Relaxed structures: Ta2O5

A uniaxial stress strained Ta2O5 along [001]. Positive strain is tensile. The atoms and the rest of the lattice relaxed, so that the only stress is the imposed one.

Ta2O5 (Pmm2), -0.5% uniaxial strain along [001], relaxed in r2SCAN (VASP):
{"group": "Pmm2", "cell": {"a": 3.842, "b": 7.356, "c": 6.167}, "sites": [["O", "1a", 0, 0, 0.1195], ["O", "1b", 0, 0.5, 0.8707], ["O", "1c", 0.5, 0, 0.4335], ["O", "1d", 0.5, 0.5, 0.5647], ["O", "2g", 0, 0.1772, 0.6995], ["O", "2g", 0, 0.3042, 0.3262], ["O", "2h", 0.5, 0.2661, 0.0178], ["Ta", "1a", 0, 0, 0.4656], ["Ta", "1b", 0, 0.5, 0.5317], ["Ta", "2g", 0, 0.2513, 0.0007]]}

Ta2O5 (Pmm2), -0.5% uniaxial strain along [001], relaxed in PBEsol (VASP):
{"group": "Pmm2", "cell": {"a": 3.837, "b": 7.331, "c": 6.158}, "sites": [["O", "1a", 0, 0, 0.1162], ["O", "1b", 0, 0.5, 0.8658], ["O", "1c", 0.5, 0, 0.4303], ["O", "1d", 0.5, 0.5, 0.562], ["O", "2g", 0, 0.1742, 0.7021], ["O", "2g", 0, 0.2992, 0.3299], ["O", "2h", 0.5, 0.2724, 0.022], ["Ta", "1a", 0, 0, 0.4611], ["Ta", "1b", 0, 0.5, 0.5314], ["Ta", "2g", 0, 0.2519, 0.9996]]}

Ta2O5 (Pmm2), +0.5% uniaxial strain along [001], relaxed in r2SCAN (VASP):
{"group": "Pmm2", "cell": {"a": 3.836, "b": 7.314, "c": 6.229}, "sites": [["O", "1a", 0, 0, 0.1192], ["O", "1b", 0, 0.5, 0.8682], ["O", "1c", 0.5, 0, 0.4325], ["O", "1d", 0.5, 0.5, 0.5652], ["O", "2g", 0, 0.1765, 0.7008], ["O", "2g", 0, 0.3026, 0.3268], ["O", "2h", 0.5, 0.2682, 0.02], ["Ta", "1a", 0, 0, 0.4649], ["Ta", "1b", 0, 0.5, 0.5303], ["Ta", "2g", 0, 0.2513, 0.9992]]}

Ta2O5 (Pmm2), +0.5% uniaxial strain along [001], relaxed in PBEsol (VASP):
{"group": "Pmm2", "cell": {"a": 3.831, "b": 7.289, "c": 6.22}, "sites": [["O", "1a", 0, 0, 0.1165], ["O", "1b", 0, 0.5, 0.8635], ["O", "1c", 0.5, 0, 0.4297], ["O", "1d", 0.5, 0.5, 0.563], ["O", "2g", 0, 0.174, 0.703], ["O", "2g", 0, 0.2983, 0.33], ["O", "2h", 0.5, 0.274, 0.0237], ["Ta", "1a", 0, 0, 0.4608], ["Ta", "1b", 0, 0.5, 0.5304], ["Ta", "2g", 0, 0.2519, 0.9982]]}

Ta2O5 (Pmm2), +1% uniaxial strain along [001], relaxed in r2SCAN (VASP):
{"group": "Pmm2", "cell": {"a": 3.833, "b": 7.294, "c": 6.26}, "sites": [["O", "1a", 0, 0, 0.1188], ["O", "1b", 0, 0.5, 0.867], ["O", "1c", 0.5, 0, 0.4319], ["O", "1d", 0.5, 0.5, 0.5656], ["O", "2g", 0, 0.176, 0.7015], ["O", "2g", 0, 0.3018, 0.3274], ["O", "2h", 0.5, 0.2692, 0.0212], ["Ta", "1a", 0, 0, 0.4645], ["Ta", "1b", 0, 0.5, 0.5296], ["Ta", "2g", 0, 0.2512, 0.9983]]}

Ta2O5 (Pmm2), +1% uniaxial strain along [001], relaxed in PBEsol (VASP):
{"group": "Pmm2", "cell": {"a": 3.829, "b": 7.27, "c": 6.251}, "sites": [["O", "1a", 0, 0, 0.1168], ["O", "1b", 0, 0.5, 0.8629], ["O", "1c", 0.5, 0, 0.4294], ["O", "1d", 0.5, 0.5, 0.5638], ["O", "2g", 0, 0.1739, 0.7033], ["O", "2g", 0, 0.298, 0.3301], ["O", "2h", 0.5, 0.2739, 0.0242], ["Ta", "1a", 0, 0, 0.4608], ["Ta", "1b", 0, 0.5, 0.5301], ["Ta", "2g", 0, 0.2517, 0.9975]]}

Ta2O5 (Pmm2), +1% uniaxial strain along [001], other dimensions held, relaxed in r2SCAN (VASP):
{"group": "Pmm2", "cell": {"a": 3.839, "b": 7.334, "c": 6.26}, "sites": [["O", "1a", 0, 0, 0.1195], ["O", "1b", 0, 0.5, 0.8682], ["O", "1c", 0.5, 0, 0.4332], ["O", "1d", 0.5, 0.5, 0.565], ["O", "2g", 0, 0.1758, 0.7014], ["O", "2g", 0, 0.303, 0.3267], ["O", "2h", 0.5, 0.2675, 0.0199], ["Ta", "1a", 0, 0, 0.4659], ["Ta", "1b", 0, 0.5, 0.529], ["Ta", "2g", 0, 0.2511, 0.9987]]}

Ta2O5 (Pmm2), +1% uniaxial strain along [001], other dimensions held, relaxed in PBEsol (VASP):
{"group": "Pmm2", "cell": {"a": 3.834, "b": 7.309, "c": 6.251}, "sites": [["O", "1a", 0, 0, 0.117], ["O", "1b", 0, 0.5, 0.8635], ["O", "1c", 0.5, 0, 0.4305], ["O", "1d", 0.5, 0.5, 0.5629], ["O", "2g", 0, 0.1733, 0.7036], ["O", "2g", 0, 0.2986, 0.3301], ["O", "2h", 0.5, 0.2728, 0.0234], ["Ta", "1a", 0, 0, 0.4616], ["Ta", "1b", 0, 0.5, 0.5294], ["Ta", "2g", 0, 0.2515, 0.9975]]}
